Relaxed structures: CdCr2VO6

The Cr and V atoms of CdCr2VO6 were arranged in different patterns on the sites that they share. All patterns used one cell of 20 atoms with 6 of these sites, and the atoms and the lattice relaxed.

CdCr2VO6 (R3), R3 order with 100% unlike pairs, spin-polarized, relaxed in r2SCAN:
{"group": "R3", "cell": {"a": 5.126, "c": 13.733}, "sites": [["Cd", "3a", 0, 0, 0.9998], ["Cr", "3a", 0, 0, 0.2735], ["Cr", "3a", 0, 0, 0.7819], ["O", "9b", 0.0053, 0.3441, 0.5329], ["O", "9b", 0.0277, 0.6127, 0.0432], ["V", "3a", 0, 0, 0.4763]]}

CdCr2VO6 (R3), R3 order with 100% unlike pairs, spin-polarized, relaxed in PBEsol:
{"group": "R3", "cell": {"a": 5.096, "c": 13.66}, "sites": [["Cd", "3a", 0, 0, 0.0009], ["Cr", "3a", 0, 0, 0.2723], ["Cr", "3a", 0, 0, 0.7827], ["O", "9b", 0.0037, 0.3456, 0.5327], ["O", "9b", 0.026, 0.61, 0.0432], ["V", "3a", 0, 0, 0.4761]]}

CdCr2VO6 (R3), R3 order with 75% unlike pairs, spin-polarized, relaxed in r2SCAN:
{"group": "R3", "cell": {"a": 5.118, "c": 13.746}, "sites": [["Cd", "3a", 0, 0, 0.0037], ["Cr", "3a", 0, 0, 0.273], ["Cr", "3a", 0, 0, 0.4726], ["O", "9b", 0.0075, 0.3595, 0.5324], ["O", "9b", 0.0179, 0.6023, 0.0425], ["V", "3a", 0, 0, 0.7856]]}

CdCr2VO6 (R3), R3 order with 75% unlike pairs, spin-polarized, relaxed in PBEsol:
{"group": "R3", "cell": {"a": 5.09, "c": 13.679}, "sites": [["Cd", "3a", 0, 0, 0.0037], ["Cr", "3a", 0, 0, 0.2727], ["Cr", "3a", 0, 0, 0.4727], ["O", "9b", 0.0043, 0.3552, 0.5323], ["O", "9b", 0.0199, 0.6031, 0.0426], ["V", "3a", 0, 0, 0.786]]}

CdCr2VO6 (R3), R3 order with 38% unlike pairs, spin-polarized, relaxed in r2SCAN:
{"group": "R3", "cell": {"a": 5.131, "c": 27.397}, "sites": [["Cd", "3a", 0, 0, 0.0008], ["Cd", "3a", 0, 0, 0.5016], ["Cr", "3a", 0, 0, 0.1368], ["Cr", "3a", 0, 0, 0.236], ["Cr", "3a", 0, 0, 0.3914], ["Cr", "3a", 0, 0, 0.8913], ["O", "9b", 0.0044, 0.6454, 0.2673], ["O", "9b", 0.0111, 0.6729, 0.0996], ["O", "9b", 0.0815, 0.3584, 0.8549], ["O", "9b", 0.0865, 0.3619, 0.3546], ["V", "3a", 0, 0, 0.6343], ["V", "3a", 0, 0, 0.7381]]}

CdCr2VO6 (R3), R3 order with 38% unlike pairs, spin-polarized, relaxed in PBEsol:
{"group": "R3", "cell": {"a": 5.1, "c": 27.267}, "sites": [["Cd", "3a", 0, 0, 0.0013], ["Cd", "3a", 0, 0, 0.5021], ["Cr", "3a", 0, 0, 0.1362], ["Cr", "3a", 0, 0, 0.236], ["Cr", "3a", 0, 0, 0.3919], ["Cr", "3a", 0, 0, 0.8918], ["O", "9b", 0.0035, 0.6476, 0.2667], ["O", "9b", 0.0127, 0.6762, 0.0997], ["O", "9b", 0.0823, 0.3578, 0.8549], ["O", "9b", 0.0864, 0.3592, 0.3546], ["V", "3a", 0, 0, 0.6343], ["V", "3a", 0, 0, 0.7382]]}

CdCr2VO6 (R3), R3 order with 12% unlike pairs, spin-polarized, relaxed in r2SCAN:
{"group": "R3", "cell": {"a": 5.132, "c": 27.414}, "sites": [["Cd", "3a", 0, 0, 0.5038], ["Cd", "3a", 0, 0, 0.9935], ["Cr", "3a", 0, 0, 0.2641], ["Cr", "3a", 0, 0, 0.3628], ["Cr", "3a", 0, 0, 0.6094], ["Cr", "3a", 0, 0, 0.8645], ["O", "9b", 0.0044, 0.6486, 0.2331], ["O", "9b", 0.005, 0.6812, 0.0676], ["O", "9b", 0.0199, 0.416, 0.4771], ["O", "9b", 0.0254, 0.417, 0.9799], ["V", "3a", 0, 0, 0.1093], ["V", "3a", 0, 0, 0.7601]]}

CdCr2VO6 (R3), R3 order with 12% unlike pairs, spin-polarized, relaxed in PBEsol:
{"group": "R3", "cell": {"a": 5.095, "c": 27.308}, "sites": [["Cd", "3a", 0, 0, 0.502], ["Cd", "3a", 0, 0, 0.9947], ["Cr", "3a", 0, 0, 0.2638], ["Cr", "3a", 0, 0, 0.3634], ["Cr", "3a", 0, 0, 0.6085], ["Cr", "3a", 0, 0, 0.8644], ["O", "9b", 0.0033, 0.6552, 0.7342], ["O", "9b", 0.0033, 0.6507, 0.2333], ["O", "9b", 0.0219, 0.4173, 0.4782], ["O", "9b", 0.024, 0.417, 0.979], ["V", "3a", 0, 0, 0.1081], ["V", "3a", 0, 0, 0.7613]]}
